Relaxed structures: Li2CdGeO4

In Li2CdGeO4, one Ge atom in 4 was replaced by Ga or Bi. All runs used one cell of 32 atoms, in which the atoms and the lattice relaxed.

Ga substituting for Ge in Li2CdGeO4 (Pmn21), 1 in 4, spin-polarized, relaxed in r2SCAN (VASP):
32
Lattice="0 -5.4088 -5.0562 0 5.4852 -5.138 6.7185 -0.0382 5.0971" pbc="T T T"
O 0 2.021 -7.953
Li 1.691 0.994 -7.655
Ge 0 -1.646 -7.599
O 0 -1.525 -5.829
O 0 3.738 -5.83
O 1.973 0.918 -5.742
O 4.814 0.923 -5.681
O 3.345 -1.981 -5.446
Cd 0 -3.641 -5.085
Li 1.718 -0.889 -5.081
Li 4.994 -0.943 -5.084
Cd 0 1.597 -5.109
Ge 3.371 1.744 -5.059
O 3.356 -3.79 -3.259
O 3.363 1.657 -3.3
O 5.301 -0.881 -3.168
O 1.492 -0.781 -3.2
O 1.418 4.566 -3.209
O 0 2.022 -2.901
Cd 3.337 -1.65 -2.557
Ga 0 -1.599 -2.574
Li 1.694 0.975 -2.555
Li 5.027 0.956 -2.558
Cd 3.381 3.797 -2.598
O 1.905 0.885 -0.584
O 4.745 0.88 -0.645
O 3.374 -2.019 -0.349
Li 1.725 -0.981 0.013
Li 5.001 -0.927 0.016
Ge 3.348 1.706 0.038
O 5.226 -0.819 1.897
Li 5.025 0.936 2.542

Ga substituting for Ge in Li2CdGeO4 (Pmn21), 1 in 4, spin-polarized, relaxed in PBEsol (VASP):
32
Lattice="0 -5.4767 -5.1072 0 5.4984 -5.1303 6.6701 -0.0108 5.1187" pbc="T T T"
O 1.426 -0.895 -8.28
O 0 1.966 -8.029
Li 1.665 0.952 -7.683
Ge 0 -1.718 -7.639
O 0 -1.627 -5.868
O 0 3.846 -5.802
O 1.927 0.907 -5.747
O 4.766 0.913 -5.721
O 3.334 -2.017 -5.49
Cd 0 1.747 -5.177
Cd 0 -3.719 -5.092
Li 1.677 -0.923 -5.11
Li 4.997 -0.942 -5.105
Ge 3.336 1.74 -5.08
O 3.335 -3.838 -3.302
O 3.335 1.65 -3.314
O 5.244 -0.906 -3.161
O 1.479 -0.844 -3.199
O 0 2.026 -2.948
Cd 3.316 -1.726 -2.578
Li 1.668 0.949 -2.562
Li 5.005 0.941 -2.564
Cd 3.354 3.762 -2.589
Ga 0 -1.699 -2.528
O 1.904 0.902 -0.602
O 4.743 0.896 -0.628
O 3.336 -2.028 -0.371
Li 1.673 -0.952 0.014
Li 4.993 -0.934 0.009
Ge 3.335 1.729 0.039
O 5.191 -0.855 1.92
Li 5.002 0.938 2.556

Bi substituting for Ge in Li2CdGeO4 (Pmn21), 1 in 4, spin-polarized, relaxed in r2SCAN (VASP):
32
Lattice="0 -5.5452 -5.2214 0 5.5163 -5.1904 6.7476 0.0144 5.2059" pbc="T T T"
O 1.434 -0.978 -8.37
O 0 1.717 -8.33
Li 1.692 0.863 -7.815
Ge 0 -1.768 -7.72
O 0 -1.669 -5.946
O 4.75 0.87 -5.846
O 1.92 0.955 -5.845
O 0 3.876 -5.676
O 3.381 -2.068 -5.615
Cd 0 -3.882 -5.361
Li 1.74 -0.931 -5.288
Ge 3.362 1.734 -5.174
Li 5.017 -0.949 -5.102
Cd 0 1.688 -5.07
O 3.333 -3.865 -3.423
O 1.647 -0.725 -3.366
O 3.414 1.666 -3.408
O 5.314 -0.963 -3.164
O 0 2.022 -2.852
Bi 0 -1.756 -2.593
Cd 3.383 -1.785 -2.616
Li 5.056 0.877 -2.609
Li 1.795 1.004 -2.577
Cd 3.364 3.746 -2.601
O 1.997 0.884 -0.64
O 4.827 0.97 -0.639
O 3.367 -2.053 -0.409
Li 5.007 -0.916 -0.082
Ge 3.386 1.749 0.032
Li 1.731 -0.935 0.104
O 5.1 -0.71 1.839
Li 4.953 1.019 2.629

Bi substituting for Ge in Li2CdGeO4 (Pmn21), 1 in 4, spin-polarized, relaxed in PBEsol (VASP):
32
Lattice="0 -5.5754 -5.2309 0 5.5511 -5.2049 6.7096 0.0121 5.2179" pbc="T T T"
O 1.432 -0.976 -8.389
O 0 1.743 -8.351
Li 1.688 0.871 -7.83
Ge 0 -1.783 -7.74
O 0 -1.689 -5.962
O 4.735 0.88 -5.855
O 1.901 0.962 -5.853
O 0 3.895 -5.705
O 3.363 -2.079 -5.635
Cd 0 -3.873 -5.358
Li 1.735 -0.929 -5.3
Ge 3.344 1.755 -5.187
Li 4.988 -0.951 -5.115
Cd 0 1.735 -5.089
O 3.316 -3.88 -3.429
O 1.655 -0.741 -3.365
O 3.393 1.683 -3.416
O 5.278 -0.964 -3.171
O 0 2.036 -2.878
Bi 0 -1.771 -2.602
Cd 3.371 -1.82 -2.615
Li 5.021 0.884 -2.612
Li 1.779 1.006 -2.582
Cd 3.339 3.743 -2.602
O 1.975 0.892 -0.637
O 4.809 0.974 -0.635
O 3.347 -2.067 -0.417
Li 4.974 -0.917 -0.082
Ge 3.366 1.767 0.031
Li 1.722 -0.939 0.103
O 5.055 -0.729 1.853
Li 4.93 1.018 2.636
